Relaxed structures: Sc2Pt4AlSi3

One point defect at a time was put into Sc2Pt4AlSi3: Si-on-Sc antisite; Sc-on-Pt antisite (site 3 of 3); Sc interstitial. The perfect cell has 40 atoms. Its lattice was held, and the atoms relaxed.

Sc2Pt4AlSi3 (P-4m2), relaxed in r2SCAN:
{"group": "P-4m2", "cell": {"a": 3.929, "c": 10.6}, "sites": [["Al", "1c", 0.5, 0.5, 0.5], ["Pt", "1a", 0, 0, 0], ["Pt", "1b", 0.5, 0.5, 0], ["Pt", "2g", 0, 0.5, 0.6423], ["Sc", "2g", 0, 0.5, 0.2402], ["Si", "1d", 0, 0, 0.5], ["Si", "2g", 0, 0.5, 0.86]]}

A neutral Si-on-Sc antisite in Sc2Pt4AlSi3 (P-4m2), 40-atom cell, relaxed in r2SCAN:
40
Lattice="0 7.8577 0 -7.8577 0 0 3.9288 3.9288 10.6003" pbc="T T T"
Si -5.91 3.914 1.435
Si -1.948 3.914 1.435
Si -5.91 7.872 1.435
Si -1.948 7.872 1.435
Sc -3.929 1.964 2.436
Sc 0 5.893 2.432
Sc -3.929 5.893 2.553
Si 0 1.964 3.585
Pt -5.953 3.861 3.759
Pt -1.905 3.861 3.759
Pt -5.953 7.926 3.759
Pt -1.905 7.926 3.759
Si -3.929 3.9 5.243
Al -5.918 5.893 5.217
Al -1.94 5.893 5.217
Si -3.929 7.886 5.243
Si 0 3.985 5.376
Si 0 7.801 5.376
Al -5.819 9.822 5.382
Al -2.039 9.822 5.382
Pt -3.929 5.893 6.676
Pt 0 5.893 6.833
Pt 0 9.822 6.761
Pt -3.929 9.822 6.872
Sc -1.98 3.94 8.033
Sc 1.98 3.94 8.033
Sc -1.98 7.847 8.033
Sc 1.98 7.847 8.033
Si -3.929 5.893 9.014
Si 0 5.893 9.124
Si -3.929 9.822 9.149
Si 0 9.822 9.072
Pt -3.929 3.94 10.549
Pt -3.929 7.846 10.549
Pt 0 3.92 10.567
Pt -1.966 5.893 10.563
Pt 1.966 5.893 10.563
Pt 0 7.867 10.567
Pt -1.955 9.822 10.597
Pt 1.955 9.822 10.597

A neutral Si-on-Sc antisite in Sc2Pt4AlSi3 (P-4m2), 40-atom cell, relaxed in PBEsol:
40
Lattice="0 7.7959 0 -7.7959 0 0 3.8979 3.8979 10.6306" pbc="T T T"
Pt -3.898 0.001 0.001
Pt -3.898 3.897 0.001
Pt -5.844 5.847 0.009
Pt -1.952 5.847 0.009
Si -5.874 3.874 1.455
Si -1.922 3.874 1.455
Si -5.874 7.82 1.455
Si -1.922 7.82 1.455
Sc -3.898 1.949 2.47
Sc -3.898 5.847 2.545
Sc 0 5.847 2.452
Si 0 1.949 3.261
Pt -5.917 3.814 3.768
Pt -1.879 3.814 3.768
Pt -5.917 7.88 3.768
Pt -1.879 7.88 3.768
Al -5.877 5.847 5.225
Al -1.918 5.847 5.225
Si -3.898 3.861 5.255
Si -3.898 7.833 5.255
Si 0 3.909 5.401
Si 0 7.784 5.401
Al -1.97 9.745 5.411
Al 1.97 9.745 5.411
Pt -3.898 5.847 6.696
Pt 0 5.847 6.842
Pt -3.898 9.745 6.877
Pt 0 9.745 6.879
Sc -1.951 3.896 8.078
Sc 1.951 3.896 8.078
Sc -1.951 7.798 8.078
Sc 1.951 7.798 8.078
Si -3.898 5.847 9.027
Si 0 5.847 9.133
Si -3.898 9.745 9.156
Si 0 9.745 9.158
Pt -3.898 3.907 10.578
Pt -1.95 5.847 10.575
Pt 1.95 5.847 10.575
Pt -3.898 7.787 10.578

A neutral Sc-on-Pt antisite (site 3 of 3) in Sc2Pt4AlSi3 (P-4m2), 40-atom cell, relaxed in r2SCAN:
40
Lattice="0 7.8577 0 -7.8577 0 0 3.9288 3.9288 10.6003" pbc="T T T"
Pt -0.003 7.857 0.008
Pt -5.891 1.961 0.081
Pt -0.011 3.944 0.059
Pt -3.928 7.851 0.136
Pt -1.972 5.918 0.165
Si -5.89 3.946 1.46
Si -2.004 3.907 1.454
Si -5.942 7.842 1.508
Si -1.925 7.908 1.575
Sc -3.859 1.958 2.376
Sc -0.056 5.936 2.524
Sc -0.024 1.965 2.562
Sc -3.96 5.92 2.572
Pt -2.183 3.944 3.732
Pt -5.906 3.98 3.753
Pt -5.926 7.677 3.799
Pt -1.936 7.915 3.89
Al -5.488 1.894 4.787
Si -0.147 4.135 4.876
Al -1.995 5.89 5.31
Si -3.925 7.805 5.332
Al -2.163 2.035 5.411
Si -4.002 3.989 5.382
Al 1.96 5.82 5.433
Si 0.004 7.676 5.45
Sc 0.42 10.13 6.57
Pt -0.032 5.545 6.866
Pt -3.896 5.926 6.89
Pt -4.253 9.844 6.871
Sc -1.889 7.963 7.934
Sc -2.054 3.85 8.142
Sc 1.929 7.758 8.136
Sc 2.083 4.037 8.344
Si 0.037 9.879 9.084
Si -0.053 5.84 9.162
Si -3.87 5.947 9.185
Si -3.973 9.785 9.168
Pt -0.011 7.874 10.483
Pt 1.956 5.895 10.599
Pt -1.962 9.827 10.58

A neutral Sc-on-Pt antisite (site 3 of 3) in Sc2Pt4AlSi3 (P-4m2), 40-atom cell, relaxed in PBEsol:
40
Lattice="0 7.7959 0 -7.7959 0 0 3.8979 3.8979 10.6306" pbc="T T T"
Pt -0.004 7.791 0.003
Pt -5.845 1.948 0.097
Pt -0.01 3.914 0.072
Pt -1.955 5.862 0.123
Pt -3.898 7.793 0.085
Si -5.849 3.913 1.499
Si -1.986 3.869 1.471
Si -5.891 7.769 1.493
Si -1.914 7.839 1.555
Sc -3.851 1.914 2.4
Sc -3.902 5.861 2.509
Sc -0.074 5.876 2.511
Sc -0.022 1.947 2.55
Pt -2.213 3.9 3.743
Pt -5.861 3.953 3.795
Pt -5.833 7.512 3.762
Pt -1.917 7.872 3.861
Al -5.56 1.804 4.808
Si -0.18 4.091 4.895
Al -1.981 5.87 5.29
Si -3.879 7.747 5.336
Si -3.983 3.932 5.431
Si 0.03 7.732 5.444
Al -2.058 2.013 5.45
Al 1.948 5.771 5.507
Sc 0.461 10.154 6.668
Pt -0.061 5.555 6.873
Pt -3.835 5.885 6.921
Pt -4.199 9.742 6.858
Sc -1.879 7.89 8.011
Sc -2.039 3.821 8.189
Sc 1.897 7.717 8.187
Sc 2.087 4.028 8.384
Si 0.025 9.779 9.112
Si -0.059 5.816 9.167
Si -3.834 5.911 9.21
Si -3.938 9.7 9.158
Pt 1.938 5.849 10.626
Pt -0.014 7.806 10.563
Pt -1.952 9.742 10.609

A neutral Sc interstitial in Sc2Pt4AlSi3 (P-4m2), 40-atom cell, relaxed in r2SCAN:
41
Lattice="0 7.8577 0 -7.8577 0 0 3.9288 3.9288 10.6003" pbc="T T T"
Pt -3.864 3.929 0.03
Pt -7.789 7.858 0.003
Pt -1.895 2.022 0.123
Pt -1.895 5.835 0.123
Si -5.794 7.858 1.393
Si -1.918 7.858 1.446
Si -5.848 3.929 1.486
Si -1.87 3.929 1.667
Sc -3.908 1.826 2.419
Sc 0.13 1.805 2.4
Sc -3.908 6.031 2.419
Sc 0.13 6.052 2.4
Pt -5.775 7.858 3.678
Pt -1.957 7.858 3.723
Pt -6.014 3.929 3.8
Si -0.802 3.929 3.756
Pt -3.197 3.929 3.927
Si 0.028 7.858 5.021
Al -1.86 2.003 5.235
Al -1.86 5.855 5.235
Al -5.857 6.065 5.303
Si -3.846 7.858 5.268
Al -5.857 9.651 5.303
Si -4.559 3.929 5.851
Sc 0.333 3.929 6.036
Pt -3.85 5.973 6.834
Pt -3.85 9.743 6.834
Pt 0.027 6.345 6.903
Pt 0.027 9.371 6.903
Sc -2.025 3.929 8.207
Sc -2.038 7.858 8.153
Sc 2.123 7.858 8.178
Sc 2.149 3.929 8.411
Si -3.862 5.9 9.152
Si 0.094 5.908 9.15
Si -3.862 9.815 9.152
Si 0.094 9.808 9.15
Pt 0.08 3.929 10.481
Pt -1.882 5.905 10.598
Pt -3.841 7.858 10.558
Pt -1.882 9.811 10.598

A neutral Sc interstitial in Sc2Pt4AlSi3 (P-4m2), 40-atom cell, relaxed in PBEsol:
41
Lattice="0 7.7959 0 -7.7959 0 0 3.8979 3.8979 10.6306" pbc="T T T"
Pt -7.716 3.898 0.01
Pt -3.834 3.898 0.031
Pt -1.883 2.001 0.106
Pt -1.883 5.795 0.106
Si -5.752 7.796 1.398
Si -5.791 3.898 1.513
Si -1.908 7.796 1.457
Si -1.856 3.898 1.684
Sc -3.888 1.82 2.4
Sc 0.131 1.789 2.382
Sc -3.888 5.976 2.4
Sc 0.131 6.007 2.382
Pt -5.726 7.796 3.68
Pt -1.959 7.796 3.728
Pt -5.963 3.898 3.827
Si -0.735 3.898 3.776
Pt -3.147 3.898 3.909
Si 0.019 7.796 5.009
Al -1.858 2.007 5.252
Al -1.858 5.789 5.252
Al -5.817 6.014 5.32
Si -3.818 7.796 5.281
Al -5.817 9.578 5.32
Si -4.472 3.898 5.86
Sc 0.329 3.898 6.092
Pt -3.824 5.94 6.87
Pt 0.014 6.318 6.915
Pt 0.014 9.274 6.915
Pt -3.824 9.652 6.87
Sc -2.002 3.898 8.244
Sc -2.017 7.796 8.226
Sc 2.1 7.796 8.228
Sc 2.135 3.898 8.422
Si -3.837 5.862 9.18
Si 0.093 5.86 9.158
Si -3.837 9.729 9.18
Si 0.093 9.732 9.158
Pt 0.078 3.898 10.517
Pt -3.835 3.898 10.628
Pt -1.87 5.859 10.619
Pt -1.87 9.733 10.619

A neutral Sc interstitial in Sc2Pt4AlSi3 (P-4m2), 40-atom cell, relaxed in r2SCAN+SOC:
41
Lattice="0 7.8619 0 -7.8619 0 0 3.9309 3.9309 10.5642" pbc="T T T"
Pt -7.794 0 -0.001
Pt -5.815 1.98 0.001
Pt -3.868 3.931 0.026
Pt -5.815 5.882 0.001
Pt -1.899 2.025 0.119
Pt -1.899 5.837 0.119
Si -5.801 7.862 1.387
Si -1.915 7.862 1.439
Si -5.848 3.931 1.484
Si -1.873 3.931 1.658
Sc -3.91 1.817 2.411
Sc 0.133 1.806 2.397
Sc -3.91 6.045 2.411
Sc 0.133 6.056 2.397
Si -0.805 3.931 3.746
Pt -5.778 7.862 3.671
Pt -1.961 7.862 3.714
Pt -6.008 3.931 3.795
Pt -3.197 3.931 3.887
Si 0.028 7.862 4.999
Al -1.865 2.007 5.222
Al -1.865 5.855 5.222
Al -5.86 6.064 5.29
Si -3.848 7.862 5.256
Al -5.86 9.66 5.29
Si -4.532 3.931 5.822
Sc 0.333 3.931 6.016
Pt -3.855 5.972 6.815
Pt -3.855 9.752 6.815
Pt 0.03 6.349 6.875
Pt 0.03 9.374 6.875
Sc -2.045 7.862 8.114
Sc 2.126 7.862 8.144
Sc -2.03 3.931 8.178
Sc 2.15 3.931 8.38
Si -3.866 5.906 9.125
Si 0.09 5.91 9.118
Si -3.866 9.818 9.125
Si 0.09 9.813 9.118
Pt 0.077 3.931 10.447
Pt -3.845 7.862 10.529
